HfGeO4 (P2/c)

HfGeO4 was built from HfTiO4 (Pc; itself made from HfO2 by substitution) by replacing Ti by Ge. Relaxed with PBE (VASP) in place of PBE (GPAW), this cell has proportions that differ by 4%, so its geometry is uncertain.

The geometry is from PBE (GPAW, 800 eV cutoff) under symmetry constraints. Single-point runs followed with rSCAN (VASP). Values from the machine-learned potential MACE-MPA-0 follow a separate relaxation.

Computing times, on virtual CPUs of a shared server
Method | k-points | One run
PBE (GPAW) | 6×6×6 | 3.9 min on 8 CPUs
rSCAN (VASP) | 6×6×6 | not given
MACE-MPA-0 | n/a | under 1 s on 1 CPU
One run is the wall time to compute the 12-atom cell from scratch, at fixed geometry with those k-points, plus any analysis of its bands, orbitals and charges, which differs between methods.

In PBE, the conduction edge lies off the points of symmetry and was only roughly located, which at times puts the electron mass 10% or more off.

The crystal is monoclinic (P2/c). Its primitive cell in extended XYZ format, in Å:
12
Lattice="-4.7988 0 -0.2881 0 -5.3247 0 0.2901 0 5.0343" pbc="T T T"
O -4.57 -3.1 1.861
O -4.425 -2.225 4.378
O -2.19 -4.808 2.635
O -2.335 -0.517 0.118
O -2.219 -3.1 4.799
O -2.364 -2.225 2.282
O 0.054 -0.517 1.796
O 0.199 -4.808 4.313
Ge -3.54 -1.747 0.813
Ge -3.395 -3.577 3.33
Hf -1.14 -4.194 0.957
Hf -0.995 -1.13 3.474

Property | Method and value
Band gap (eV) | PBE gives 3.73, rSCAN gives 4.31
Formation energy (eV/atom) | PBE gives −2.494, MACE-MPA-0 gives −2.723
Volume per atom (Å³) | PBE gives 10.68, MACE-MPA-0 gives 10.48
Bulk modulus (GPa) | MACE-MPA-0 gives 162
Harmonic-mean electron mass (m_e) | PBE gives 0.833, rSCAN gives 0.829

In PBE the gap is indirect; the valence edge is mainly O p; the conduction edge is mainly Hf d and Ge s. In VASP, PBE gives a harmonic-mean electron mass of 0.760 m_e. Local-orbital LDA in the program SIESTA has no result, as its relaxation didn't settle in 14 steps.

A sample of this composition has been made, with a cell that fits I41/a (quoted by Shwetha et al., 2014).

At 0 K, MACE-MPA-0 finds no imaginary vibration at the zone centre.